Relaxed structures from a DFT study of Co on Si's site in Si2ON2 (Cmc21)

They can include metastable forms and reference structures, such as a clean host or a free molecule. Learned potentials proposed many of the starting structures, and made any amorphous part.

A periodic cell (CoN32O16Si31, charge -4, atomic moments summing to 2.7 μB), relaxed in HSE06:
80
Lattice="8.8846 -5.5009 0 -8.8846 -5.5009 0 0 -5.5009 -9.712" pbc="T T T"
Si -2.869 -12.981 -9.701
Si -1.607 -10.163 -9.707
O 4.452 -12.549 -9.552
Si -1.155 -15.622 -9.544
O -4.454 -12.666 -9.524
O -0.011 -9.89 -9.515
N -1.994 -11.67 -8.959
N 1.946 -11.689 -8.989
N 6.98 -11.692 -8.998
N 2.504 -8.975 -8.997
N -2.5 -8.909 -8.974
N 1.861 -6.307 -8.95
N -2.426 -14.429 -8.934
N 2.533 -14.387 -8.946
O -0.332 -4.774 -7.966
Si -1.318 -6.084 -7.371
Si -1.592 -11.812 -7.295
Si 1.587 -11.843 -7.316
Si -6 -9.088 -7.348
Si 2.858 -9.052 -7.321
Si 6.027 -9.085 -7.294
Si -2.832 -8.98 -7.282
Si 1.519 -6.307 -7.328
O -0.006 -12.101 -7.088
O 4.431 -9.329 -7.108
O -4.404 -9.319 -7.026
O 0.053 -6.825 -6.772
N 1.973 -10.33 -6.561
N 2.515 -7.561 -6.558
N -2.404 -7.501 -6.568
N -2.477 -13.064 -6.52
N 2.469 -13.09 -6.541
N -6.827 -10.355 -6.511
N -1.952 -10.298 -6.547
N 6.695 -10.369 -6.396
Si 1.607 -10.186 -4.878
Si -1.565 -10.149 -4.873
Si -6.011 -7.447 -4.896
Si -2.832 -7.401 -4.932
Si 2.882 -7.424 -4.91
Si 6.038 -7.407 -4.856
Si 1.58 -4.696 -4.897
Si -1.618 -4.683 -4.841
O 0.024 -9.866 -4.673
O -4.431 -7.141 -4.67
O -0.012 -4.401 -4.68
O 4.458 -7.097 -4.636
N 1.944 -11.721 -4.176
N 2.536 -8.926 -4.163
N -1.947 -11.658 -4.127
N -6.418 -8.939 -4.116
N -2.46 -8.895 -4.119
N 6.429 -8.895 -4.069
N -1.984 -6.172 -4.056
N 1.967 -6.19 -4.111
Si 2.84 -9.101 -2.459
Si -7.325 -6.307 -2.478
Si -2.832 -9.108 -2.431
Si -1.591 -6.332 -2.409
Si 1.593 -6.334 -2.445
Si 7.305 -6.28 -2.425
Si 2.863 -3.554 -2.448
Si -2.87 -3.548 -2.415
O -0.013 -12.217 -2.307
O -4.444 -9.348 -2.255
O 4.443 -9.365 -2.227
O 0.003 -6.596 -2.208
N 1.902 -10.313 -1.885
N -1.981 -10.333 -1.695
N -6.416 -7.569 -1.701
N -2.477 -7.583 -1.664
N 2.503 -7.567 -1.705
N 6.405 -7.561 -1.682
N -1.975 -4.819 -1.663
N 1.96 -4.82 -1.696
Co 1.151 -10.1 -0.067
Si 2.881 -7.468 -0.007
Si 1.577 -4.69 -0.022
Si -2.847 -1.859 -0.005
Si 2.814 -1.907 -0.004

A periodic cell (CoN32O16Si31, charge +3), relaxed in HSE06:
80
Lattice="8.8846 -5.5009 0 -8.8846 -5.5009 0 0 -5.5009 -9.712" pbc="T T T"
O 4.424 -12.447 -9.61
Si 1.484 -10.07 -9.626
O -0.059 -9.718 -9.624
O -0.083 -15.088 -9.513
O -4.415 -12.547 -9.484
N -2.52 -14.39 -8.967
N -1.927 -11.63 -8.972
N 6.917 -11.633 -8.985
N -2.563 -8.879 -8.979
N 1.937 -11.586 -8.925
N 2.41 -8.82 -8.888
N -6.689 -11.447 -8.803
N -6.127 -10.191 -8.811
Si 1.595 -11.89 -7.272
Si -1.544 -11.801 -7.297
Si -2.824 -9.06 -7.289
Si 6.021 -9.03 -7.284
Si -1.624 -6.289 -7.311
Si 2.873 -9.1 -7.233
O -0.037 -6.681 -7.206
O 0.021 -12.183 -7.076
O 4.448 -9.37 -7.076
Si -5.953 -9.297 -7.13
Si 1.512 -6.375 -7.129
O -4.381 -9.482 -6.983
N -1.86 -10.274 -6.557
N -6.399 -7.719 -6.599
N -2.52 -7.535 -6.554
N -2.51 -13.018 -6.546
N 2.003 -10.39 -6.507
N 6.956 -10.279 -6.546
N 2.454 -7.608 -6.471
N 1.905 -4.902 -6.385
Si -1.534 -10.153 -4.874
Si -6.02 -7.513 -4.883
Si -2.877 -7.416 -4.879
Si 5.996 -7.374 -4.875
Si -1.628 -4.64 -4.858
Si 1.591 -10.223 -4.85
Si 2.871 -7.438 -4.812
Si 1.493 -4.705 -4.742
O 0.04 -9.877 -4.586
O -4.468 -7.187 -4.646
O 4.418 -7.048 -4.604
O -0.056 -4.348 -4.531
N 1.941 -11.769 -4.134
N -1.952 -11.65 -4.123
N 2.509 -8.965 -4.09
N -2.445 -8.902 -4.124
N 6.33 -8.895 -4.127
N 1.88 -6.236 -4.053
N -2.013 -6.146 -4.117
N -6.416 -8.991 -4.028
Si -2.806 -9.049 -2.461
Si -7.349 -6.478 -2.49
Si 7.301 -6.311 -2.463
Si -2.902 -3.532 -2.456
Si 2.889 -9.077 -2.443
Si 1.455 -6.423 -2.438
Si -1.666 -6.269 -2.449
Si 2.958 -3.65 -2.393
O -0.021 -12.191 -2.193
O -4.371 -9.409 -2.177
O 4.421 -9.355 -2.126
O -0.087 -6.52 -2.135
N 1.958 -10.413 -1.781
N -1.908 -10.298 -1.696
N -2.505 -7.546 -1.684
N 6.368 -7.533 -1.705
N -2.035 -4.783 -1.689
N -6.437 -7.662 -1.626
N 2.372 -7.644 -1.624
N 2.237 -5.054 -1.483
Si 2.987 -6.577 -0.443
Co 1.472 -10.029 -0.203
Si -2.829 -7.376 -0.014
Si -1.642 -4.619 -0.037
Si 7.239 -4.632 -0.023
Si -2.87 -1.871 -0.045
Si 2.951 -1.93 -0.008

A periodic cell (CoN32O16Si31, charge +2, atomic moments summing to 0.8 μB), relaxed in HSE06:
80
Lattice="8.8846 -5.5009 0 -8.8846 -5.5009 0 0 -5.5009 -9.712" pbc="T T T"
Co -7.347 -10.134 -9.685
O -4.432 -12.604 -9.483
O 4.463 -12.624 -9.496
O 0.008 -9.874 -9.483
O -0.063 -15.235 -9.431
N -2.507 -14.432 -8.955
N 2.581 -14.444 -8.96
N -6.911 -11.674 -8.973
N -1.946 -11.688 -8.953
N 1.974 -11.681 -8.953
N 6.93 -11.683 -8.96
N -2.467 -8.938 -8.953
N 2.472 -8.909 -8.953
Si -1.556 -11.838 -7.286
Si 1.588 -11.833 -7.28
Si -2.839 -9.086 -7.282
Si 2.865 -9.075 -7.28
Si 6.011 -9.075 -7.279
Si -1.578 -6.323 -7.288
Si 1.57 -6.324 -7.267
Si -5.976 -9.1 -7.247
O 0.018 -12.149 -7.055
O 4.437 -9.377 -7.059
O 0.002 -6.627 -7.09
O -4.412 -9.412 -7.043
N -2.473 -13.077 -6.523
N 2.501 -13.086 -6.53
N -6.919 -10.326 -6.526
N -1.933 -10.332 -6.525
N 1.97 -10.33 -6.518
N 6.919 -10.325 -6.528
N -2.469 -7.579 -6.53
N 2.478 -7.57 -6.524
Si -1.558 -10.182 -4.854
Si -5.996 -7.427 -4.854
Si -2.853 -7.43 -4.862
Si 2.875 -7.423 -4.856
Si 6.024 -7.429 -4.855
Si -1.57 -4.681 -4.862
Si 1.574 -4.673 -4.852
Si 1.584 -10.178 -4.85
O 0.014 -9.883 -4.606
O -4.427 -7.127 -4.625
O 4.448 -7.131 -4.621
O 0.004 -4.372 -4.633
N -1.952 -11.686 -4.097
N 1.981 -11.68 -4.083
N -6.396 -8.931 -4.103
N -2.468 -8.933 -4.102
N 2.488 -8.928 -4.084
N 6.411 -8.935 -4.099
N -1.95 -6.183 -4.101
N 1.968 -6.177 -4.098
Si -2.864 -9.077 -2.438
Si 2.908 -9.057 -2.429
Si -7.309 -6.376 -2.429
Si -1.569 -6.336 -2.434
Si 1.569 -6.327 -2.434
Si 7.314 -6.329 -2.432
Si -2.843 -3.583 -2.43
Si 2.883 -3.601 -2.441
O 0.007 -12.111 -2.179
O -4.433 -9.397 -2.201
O 4.463 -9.373 -2.179
O 0.004 -6.642 -2.198
N -1.964 -10.33 -1.675
N -6.39 -7.598 -1.678
N -2.478 -7.578 -1.673
N 2.477 -7.58 -1.669
N 6.429 -7.586 -1.669
N -1.953 -4.835 -1.668
N 1.969 -4.834 -1.669
N 2.037 -10.365 -1.648
Si -2.856 -7.419 -0.006
Si 2.896 -7.392 -0.022
Si -1.563 -4.686 -0.001
Si 1.575 -4.672 -0.005
Si 7.248 -4.68 -0.009
Si -2.845 -1.941 -0.005
Si 2.905 -1.939 -0.031

A periodic cell (CoN32O16Si31, charge -5, atomic moments summing to 2 μB), relaxed in HSE06:
80
Lattice="8.8846 -5.5009 0 -8.8846 -5.5009 0 0 -5.5009 -9.712" pbc="T T T"
Co 0.998 -15.477 -9.691
Si -2.87 -12.996 -9.702
Si 2.906 -12.961 -9.706
Si 2.799 -7.372 -9.693
Si -2.821 -7.34 -9.709
O 4.481 -12.507 -9.57
O -4.447 -12.663 -9.538
O -0.009 -9.903 -9.517
N -2.444 -14.464 -8.957
N -1.985 -11.681 -8.969
N 1.971 -11.676 -8.974
N 7.009 -11.665 -8.987
N 2.512 -8.962 -8.992
N -2.489 -8.906 -8.979
N 1.847 -6.281 -8.97
N 2.593 -14.376 -8.935
O -0.027 -5.061 -7.652
Si 1.3 -6.184 -7.394
Si -1.576 -11.826 -7.305
Si 1.61 -11.828 -7.303
Si -5.986 -9.096 -7.333
Si 6.013 -9.12 -7.32
Si -2.835 -8.993 -7.29
Si 2.834 -8.995 -7.303
Si -1.283 -6.19 -7.344
O 0.01 -12.107 -7.091
O 4.417 -9.328 -7.093
O -4.389 -9.343 -7.013
O 0.003 -7.146 -6.802
N -1.939 -10.306 -6.561
N -2.476 -7.501 -6.571
N 2.493 -7.509 -6.575
N -2.464 -13.087 -6.545
N 2.489 -13.075 -6.526
N -6.752 -10.361 -6.464
N 1.969 -10.31 -6.549
N 6.731 -10.383 -6.434
Si -1.563 -10.158 -4.889
Si 1.609 -10.162 -4.863
Si -6.028 -7.426 -4.874
Si -2.855 -7.402 -4.93
Si 2.862 -7.395 -4.947
Si 6.022 -7.423 -4.887
Si -1.604 -4.685 -4.866
Si 1.605 -4.683 -4.891
O 0.013 -9.873 -4.656
O 4.455 -7.096 -4.652
O -0.003 -4.408 -4.675
O -4.441 -7.138 -4.628
N -1.964 -11.668 -4.152
N 1.951 -11.692 -4.153
N 2.522 -8.889 -4.16
N -6.435 -8.911 -4.09
N -2.472 -8.908 -4.133
N 6.428 -8.904 -4.084
N -1.98 -6.176 -4.072
N 1.978 -6.169 -4.092
Si -2.855 -9.098 -2.453
Si 2.819 -9.076 -2.451
Si 7.311 -6.315 -2.465
O -0.015 -12.23 -2.363
Si -7.328 -6.256 -2.434
Si -1.583 -6.334 -2.422
Si 1.607 -6.315 -2.434
Si -2.878 -3.551 -2.426
Si 2.843 -3.522 -2.429
O -4.456 -9.338 -2.258
O 4.436 -9.349 -2.241
O 0.009 -6.583 -2.214
N 1.866 -10.259 -1.876
N -2.012 -10.358 -1.736
N -2.464 -7.594 -1.673
N 6.422 -7.571 -1.683
N -6.413 -7.538 -1.688
N 2.526 -7.533 -1.694
N -1.984 -4.825 -1.671
N 1.954 -4.798 -1.683
Si -1.191 -10.14 -0.065
Si -1.602 -4.668 -0.002
Si 1.592 -4.677 -0.004

A periodic cell (CoN32O16Si31, charge +1, atomic moments summing to 1.7 μB), relaxed in HSE06:
80
Lattice="8.8846 -5.5009 0 -8.8846 -5.5009 0 0 -5.5009 -9.712" pbc="T T T"
Si -2.884 -12.901 -9.708
Co -7.403 -10.173 -9.71
Si -1.567 -10.177 -9.706
Si 7.25 -10.14 -9.664
Si -2.846 -7.426 -9.711
O 4.455 -12.621 -9.498
O -4.463 -12.545 -9.489
O 0.01 -9.868 -9.477
O -0.118 -15.18 -9.246
N 2.528 -14.427 -8.969
N -6.993 -11.759 -8.993
N 1.953 -11.698 -8.968
N 2.491 -8.939 -8.966
N -2.604 -14.419 -8.949
N -1.961 -11.674 -8.944
N 6.915 -11.669 -8.947
N -2.47 -8.925 -8.95
Si -1.577 -11.826 -7.276
Si 1.567 -11.841 -7.292
Si -6.006 -9.087 -7.263
Si -2.852 -9.076 -7.282
Si 2.854 -9.088 -7.282
Si 5.986 -9.062 -7.265
Si -1.602 -6.315 -7.279
Si 1.543 -6.342 -7.259
O -0.002 -12.15 -7.055
O -4.436 -9.404 -7.08
O -0.022 -6.645 -7.069
O 4.417 -9.386 -7.013
N -2.497 -13.061 -6.515
N 2.488 -13.084 -6.534
N -6.928 -10.337 -6.546
N -1.946 -10.317 -6.517
N 1.942 -10.335 -6.536
N 6.909 -10.314 -6.524
N -2.495 -7.57 -6.521
N 2.468 -7.581 -6.531
Si 1.575 -10.187 -4.865
Si -6.004 -7.438 -4.867
Si 2.871 -7.429 -4.864
Si -1.578 -4.667 -4.859
Si 1.569 -4.683 -4.867
Si -1.569 -10.166 -4.848
Si -2.86 -7.419 -4.849
Si 6.023 -7.412 -4.843
O 0.011 -9.868 -4.603
O -4.439 -7.116 -4.621
O 4.44 -7.122 -4.615
O 0.002 -4.361 -4.644
N -1.959 -11.663 -4.079
N 1.952 -11.7 -4.115
N -6.384 -8.949 -4.119
N -2.471 -8.918 -4.086
N 2.499 -8.945 -4.102
N 6.418 -8.915 -4.091
N -1.955 -6.169 -4.095
N 1.948 -6.19 -4.116
Si 2.943 -9.053 -2.455
Si -7.302 -6.391 -2.462
Si 2.893 -3.62 -2.458
Si -2.851 -9.066 -2.419
Si -1.574 -6.323 -2.426
Si 1.564 -6.338 -2.45
Si 7.311 -6.299 -2.412
Si -2.818 -3.567 -2.424
O 0.015 -12.088 -2.175
O -4.424 -9.407 -2.194
O 4.487 -9.387 -2.18
O 0 -6.653 -2.197
N 2.072 -10.379 -1.676
N -6.387 -7.61 -1.697
N -2.497 -7.557 -1.662
N 2.497 -7.582 -1.695
N 6.426 -7.563 -1.663
N -1.928 -4.817 -1.664
N 1.968 -4.844 -1.681
N -1.933 -10.299 -1.641
Si 2.891 -7.398 -0.038
Si 1.57 -4.69 -0.017
Si 2.898 -1.97 -0.043

A periodic cell (CoN32O16Si31, charge +1, atomic moments summing to 3.4 μB), relaxed in HSE06:
80
Lattice="8.8846 -5.5009 0 -8.8846 -5.5009 0 0 -5.5009 -9.712" pbc="T T T"
Si -2.888 -12.904 -9.707
Si -1.565 -10.183 -9.706
Si 7.235 -10.142 -9.672
O -4.465 -12.551 -9.491
O 4.474 -12.626 -9.5
O 0.01 -9.87 -9.47
O -0.133 -15.187 -9.293
N -6.952 -11.744 -8.974
N 1.954 -11.696 -8.962
N 2.51 -8.957 -8.97
N -2.608 -14.42 -8.946
N 2.553 -14.384 -8.936
N -1.96 -11.679 -8.942
N 6.913 -11.667 -8.939
N -2.458 -8.924 -8.948
Si -1.57 -11.828 -7.275
Si 1.573 -11.837 -7.282
Si -2.835 -9.075 -7.282
Si 2.855 -9.085 -7.284
Si 5.983 -9.059 -7.261
Si -1.599 -6.31 -7.273
Si 1.55 -6.328 -7.267
Si -5.985 -9.078 -7.221
O 0.006 -12.154 -7.057
O -4.422 -9.414 -7.087
O -0.016 -6.625 -7.067
O 4.416 -9.38 -7
N -2.491 -13.061 -6.513
N 2.496 -13.077 -6.521
N -6.928 -10.322 -6.538
N -1.935 -10.318 -6.516
N 1.94 -10.33 -6.535
N 6.905 -10.311 -6.521
N -2.49 -7.571 -6.517
N 2.471 -7.573 -6.538
Si 1.575 -10.182 -4.862
Si -6.005 -7.434 -4.852
Si 2.873 -7.423 -4.869
Si -1.585 -4.666 -4.856
Si 1.561 -4.683 -4.859
Si -1.564 -10.168 -4.845
Si -2.86 -7.42 -4.846
Si 6.022 -7.412 -4.843
O 0.012 -9.861 -4.602
O -4.439 -7.118 -4.614
O 4.44 -7.112 -4.619
O -0.004 -4.361 -4.637
N -1.957 -11.665 -4.081
N 1.939 -11.704 -4.125
N -6.386 -8.951 -4.116
N -2.472 -8.921 -4.089
N 2.507 -8.94 -4.111
N 6.409 -8.916 -4.088
N -1.958 -6.168 -4.093
N 1.943 -6.191 -4.112
Si 2.928 -9.061 -2.458
Si -7.309 -6.391 -2.467
Si 2.885 -3.62 -2.452
Si -2.858 -9.069 -2.421
Si -1.578 -6.329 -2.425
Si 1.559 -6.346 -2.448
Si 7.314 -6.307 -2.414
Si -2.826 -3.57 -2.42
O 0.008 -12.114 -2.18
O -4.431 -9.409 -2.195
O 4.479 -9.376 -2.169
O -0.006 -6.665 -2.196
N 2.023 -10.369 -1.751
N -6.402 -7.617 -1.692
N -2.503 -7.562 -1.661
N 2.499 -7.579 -1.686
N 6.432 -7.57 -1.661
N 1.962 -4.851 -1.68
N -1.932 -4.822 -1.663
N -1.944 -10.306 -1.648
Co -7.429 -4.732 -0.074
Si 2.912 -7.354 -0.044
Si 1.569 -4.686 -0.016
Si 2.892 -1.975 -0.04
Si -2.826 -1.927 0.001

A periodic cell (CoN32O16Si31, atomic moments summing to 1 μB), relaxed in HSE06:
80
Lattice="8.8846 -5.5009 0 -8.8846 -5.5009 0 0 -5.5009 -9.712" pbc="T T T"
Si -2.898 -12.897 -9.707
Si -1.561 -10.17 -9.703
Si 7.259 -10.131 -9.658
Si -2.862 -7.419 -9.705
O 4.443 -12.619 -9.5
O -4.468 -12.545 -9.499
O 0.019 -9.877 -9.481
O -0.125 -15.164 -9.231
N 2.564 -14.466 -8.965
N -2.612 -14.416 -8.951
N -6.993 -11.748 -8.989
N 1.958 -11.709 -8.966
N 2.504 -8.945 -8.966
N -1.965 -11.669 -8.944
N 6.908 -11.662 -8.942
N -2.462 -8.917 -8.942
Si 1.578 -11.86 -7.295
Si -1.571 -11.825 -7.278
Si -5.996 -9.114 -7.293
Si -2.852 -9.073 -7.274
Si 2.852 -9.091 -7.284
Si 5.984 -9.057 -7.265
Si -1.592 -6.307 -7.276
Si 1.551 -6.338 -7.289
O 0.001 -12.154 -7.058
O -4.421 -9.406 -7.035
O 4.419 -9.379 -7.001
O -0.02 -6.629 -7.043
N -2.493 -13.058 -6.513
N 2.491 -13.108 -6.54
N -6.91 -10.353 -6.535
N 1.951 -10.35 -6.54
N -1.934 -10.316 -6.516
N 6.907 -10.306 -6.52
N -2.486 -7.564 -6.518
N 2.457 -7.59 -6.533
Si 1.59 -10.208 -4.864
Si -6.006 -7.458 -4.874
Si 2.868 -7.451 -4.867
Si -1.571 -4.662 -4.857
Si 1.583 -4.704 -4.867
Si -1.557 -10.167 -4.846
Si -2.858 -7.419 -4.848
Si 6.023 -7.407 -4.842
O 0.021 -9.88 -4.614
O -4.438 -7.135 -4.621
O 4.439 -7.123 -4.628
O 0.012 -4.377 -4.643
N -1.963 -11.657 -4.073
N 1.951 -11.726 -4.125
N -6.375 -8.968 -4.116
N 2.512 -8.963 -4.11
N -2.451 -8.913 -4.084
N 6.433 -8.905 -4.087
N -1.965 -6.16 -4.09
N 1.95 -6.211 -4.107
Si -7.285 -6.375 -2.45
Si -2.844 -9.069 -2.418
Si 2.906 -9.104 -2.438
Si 1.574 -6.358 -2.437
Si -1.576 -6.318 -2.422
Si 7.331 -6.304 -2.407
Si -2.83 -3.556 -2.421
Si 2.892 -3.625 -2.448
O 0.019 -12.138 -2.197
O -4.416 -9.418 -2.205
O 4.484 -9.36 -2.197
O -0.004 -6.646 -2.2
N 2.05 -10.396 -1.718
N -6.392 -7.629 -1.694
N -2.499 -7.556 -1.66
N 2.476 -7.61 -1.682
N 6.427 -7.557 -1.654
N 1.978 -4.86 -1.676
N -1.935 -4.811 -1.661
N -1.915 -10.296 -1.638
Si 2.872 -7.454 -0.019
Co -7.428 -4.672 -0.022
Si 1.589 -4.701 -0.009
Si 2.873 -1.945 -0.035

A periodic cell (CoN32O16Si31, atomic moments summing to 2.7 μB), relaxed in HSE06:
80
Lattice="8.8846 -5.5009 0 -8.8846 -5.5009 0 0 -5.5009 -9.712" pbc="T T T"
Si -2.899 -12.901 -9.703
Si -1.568 -10.168 -9.701
Si 7.26 -10.143 -9.655
Si -2.853 -7.413 -9.709
O -4.47 -12.556 -9.492
O 4.467 -12.551 -9.529
O 0.012 -9.869 -9.48
O -0.122 -15.195 -9.24
N 2.591 -14.399 -8.966
N 1.956 -11.697 -8.969
N 2.525 -8.973 -8.974
N 1.881 -6.287 -8.989
N -2.602 -14.419 -8.948
N -1.97 -11.668 -8.944
N 6.92 -11.67 -8.937
N -2.477 -8.916 -8.944
Si -1.574 -11.822 -7.277
Si 1.576 -11.849 -7.299
Si -6 -9.083 -7.299
Si -2.861 -9.071 -7.273
Si 2.854 -9.089 -7.29
Si 5.985 -9.056 -7.263
Si -1.595 -6.308 -7.27
Si 1.537 -6.34 -7.302
O -0.001 -12.143 -7.06
O -4.43 -9.402 -7.033
O 4.42 -9.372 -6.994
O -0.028 -6.627 -7.013
N -6.921 -10.339 -6.559
N -2.489 -13.058 -6.512
N 2.487 -13.089 -6.528
N -1.942 -10.313 -6.516
N 1.951 -10.342 -6.539
N 6.901 -10.307 -6.517
N -2.497 -7.564 -6.515
N 2.457 -7.584 -6.542
Si 1.585 -10.198 -4.866
Si -6.009 -7.449 -4.867
Si 2.863 -7.438 -4.876
Si -1.575 -4.662 -4.856
Si 1.577 -4.692 -4.887
Si -1.563 -10.166 -4.847
Si -2.863 -7.418 -4.845
Si 6.019 -7.407 -4.843
O 0.016 -9.877 -4.614
O -4.441 -7.13 -4.61
O 4.435 -7.119 -4.632
O 0.007 -4.368 -4.646
N -1.967 -11.658 -4.074
N 1.952 -11.711 -4.117
N -6.384 -8.961 -4.119
N -2.455 -8.912 -4.08
N 2.503 -8.949 -4.112
N 6.423 -8.907 -4.086
N -1.967 -6.16 -4.089
N 1.945 -6.196 -4.119
Si 2.886 -3.615 -2.451
Si -2.849 -9.07 -2.415
Si 2.907 -9.072 -2.444
Si -7.292 -6.375 -2.448
Si -1.577 -6.321 -2.422
Si 1.571 -6.346 -2.448
Si 7.324 -6.305 -2.409
Si -2.835 -3.562 -2.42
O 0.015 -12.126 -2.197
O -4.423 -9.414 -2.207
O 4.474 -9.369 -2.192
O -0.003 -6.65 -2.205
N 2.015 -10.365 -1.722
N -6.389 -7.616 -1.692
N -2.499 -7.558 -1.657
N 2.495 -7.581 -1.69
N 6.435 -7.566 -1.658
N -1.94 -4.816 -1.66
N 1.962 -4.846 -1.686
N -1.924 -10.3 -1.636
Si 2.902 -7.414 -0.022
Co -7.391 -4.662 -0.013
Si 1.582 -4.697 -0.014
Si 2.87 -1.963 -0.024

A periodic cell (CoN32O16Si31, charge -4, atomic moments summing to 1 μB), relaxed in HSE06:
80
Lattice="8.8846 -5.5009 0 -8.8846 -5.5009 0 0 -5.5009 -9.712" pbc="T T T"
Si -1.227 -15.684 -9.681
Co 0.949 -15.592 -9.678
Si 2.876 -12.974 -9.691
Si 2.83 -7.407 -9.692
O 4.446 -12.515 -9.556
O -4.432 -12.678 -9.531
O -0.014 -9.877 -9.52
N -2.416 -14.447 -8.99
N -1.973 -11.681 -8.982
N 1.94 -11.688 -8.963
N 6.969 -11.708 -9.027
N 2.522 -8.986 -8.977
N -2.519 -8.921 -8.993
N 2.569 -14.395 -8.93
N 1.912 -6.303 -8.924
O 8.586 -10.211 -8.127
Si -1.271 -6.065 -7.433
Si -1.587 -11.805 -7.311
Si 1.591 -11.842 -7.291
Si -5.988 -9.075 -7.334
Si 2.887 -9.072 -7.303
Si 6.059 -9.089 -7.336
Si -2.826 -8.97 -7.294
Si 1.604 -6.324 -7.314
O -0.006 -12.092 -7.071
O 4.468 -9.367 -7.117
O -4.391 -9.297 -6.99
O 0.093 -6.773 -6.809
N -2.483 -13.062 -6.552
N -1.951 -10.293 -6.566
N -2.379 -7.488 -6.588
N 2.46 -13.085 -6.505
N -6.809 -10.353 -6.498
N 1.998 -10.336 -6.526
N 6.8 -10.342 -6.453
N 2.547 -7.587 -6.518
Si -2.822 -7.399 -4.953
Si -1.569 -10.163 -4.892
Si -6.01 -7.427 -4.862
Si 2.877 -7.439 -4.864
Si 6.027 -7.426 -4.882
Si -1.589 -4.68 -4.862
Si 1.601 -4.687 -4.883
Si 1.608 -10.188 -4.846
O 0.016 -9.89 -4.674
O -4.418 -7.13 -4.678
O 0.007 -4.387 -4.659
O 4.457 -7.119 -4.616
N -1.968 -11.669 -4.148
N 1.977 -11.693 -4.101
N -6.41 -8.928 -4.095
N -2.464 -8.904 -4.14
N 2.499 -8.925 -4.104
N 6.407 -8.919 -4.096
N -1.964 -6.171 -4.087
N 1.976 -6.181 -4.091
Si -2.844 -9.099 -2.457
Si 7.288 -6.314 -2.453
Si 2.78 -9.111 -2.388
Si -7.357 -6.277 -2.401
Si -1.585 -6.326 -2.435
Si 1.599 -6.323 -2.425
Si -2.914 -3.569 -2.438
Si 2.853 -3.537 -2.426
O -0.039 -12.258 -2.335
O 4.401 -9.401 -2.221
O -4.448 -9.335 -2.25
O 0.003 -6.585 -2.21
N 1.78 -10.269 -1.774
N -1.998 -10.348 -1.723
N -6.422 -7.556 -1.67
N -2.468 -7.583 -1.694
N 2.494 -7.553 -1.674
N 6.365 -7.576 -1.707
N -1.99 -4.822 -1.682
N 1.963 -4.811 -1.677
Si -2.854 -7.483 -0.018
Si -1.607 -4.664 -0.014
Si 1.58 -4.688 -0.002
Si -2.871 -1.877 -0.024

A periodic cell (CoN32O16Si31, charge +3), relaxed in DD-RSH-CAM:
80
Lattice="8.8846 -5.5009 0 -8.8846 -5.5009 0 0 -5.5009 -9.712" pbc="T T T"
Si 1.493 -10.113 -9.592
O -0.05 -9.836 -9.575
O -4.478 -12.574 -9.501
O -0.072 -15.28 -9.444
N -2.535 -14.393 -8.961
N -1.998 -11.632 -8.966
N 6.9 -11.631 -8.967
N -2.524 -8.87 -8.997
N 1.978 -11.625 -8.903
N 2.388 -8.825 -8.877
N -6.514 -10.155 -8.8
N -6.622 -11.384 -8.693
Si 1.577 -11.881 -7.251
Si -1.587 -11.788 -7.303
Si -2.871 -9.046 -7.326
Si 6.032 -9.043 -7.286
Si -1.587 -6.298 -7.317
O -4.478 -9.382 -7.218
Si 2.889 -9.112 -7.227
O 0.025 -6.617 -7.228
O -0.005 -12.072 -7.126
Si -6.05 -9.281 -7.104
O 4.457 -9.348 -7.092
Si 1.572 -6.384 -7.037
N -2.485 -7.554 -6.553
N -2.474 -13.041 -6.54
N 2.031 -10.404 -6.501
N -1.974 -10.283 -6.549
N 6.954 -10.301 -6.538
N -6.51 -7.738 -6.538
N 2.469 -7.646 -6.436
N 1.991 -4.95 -6.273
Si -1.546 -10.146 -4.884
Si -2.893 -7.437 -4.886
Si 6.053 -7.387 -4.874
Si -1.609 -4.68 -4.859
Si 1.598 -10.226 -4.849
Si -6.063 -7.525 -4.842
Si 2.932 -7.47 -4.803
O 0.039 -9.885 -4.674
O -4.49 -7.281 -4.705
Si 1.526 -4.76 -4.67
O 4.473 -7.112 -4.617
O -0.034 -4.512 -4.521
N 1.963 -11.75 -4.107
N -1.942 -11.636 -4.121
N 2.555 -8.981 -4.117
N -2.441 -8.903 -4.104
N 6.439 -8.887 -4.126
N -2.064 -6.159 -4.103
N -6.457 -9 -3.98
N 1.966 -6.282 -3.982
Si 2.988 -9.172 -2.506
Si 7.331 -6.271 -2.463
Si -2.793 -3.51 -2.466
Si -2.834 -9.049 -2.447
Si 1.448 -6.491 -2.412
Si -7.331 -6.363 -2.446
Si -1.68 -6.293 -2.446
Si 2.929 -3.642 -2.365
O 0.001 -12.069 -2.208
O -4.404 -9.362 -2.18
O 4.521 -9.25 -2.207
O -0.095 -6.597 -2.17
N 2.037 -10.358 -1.8
N -1.951 -10.29 -1.681
N -2.527 -7.547 -1.666
N 6.471 -7.534 -1.702
N -1.987 -4.795 -1.69
N -6.503 -7.666 -1.619
N 2.319 -7.762 -1.544
N 2.243 -5.115 -1.457
Co 1.345 -9.282 -0.549
Si 3.014 -6.591 -0.436
Si -2.822 -1.866 -0.065
Si -2.882 -7.394 0
O 4.467 -6.947 -0.003
Si -1.641 -4.642 -0.032
Si 7.259 -4.629 -0.008
Si 2.895 -1.941 -0.032
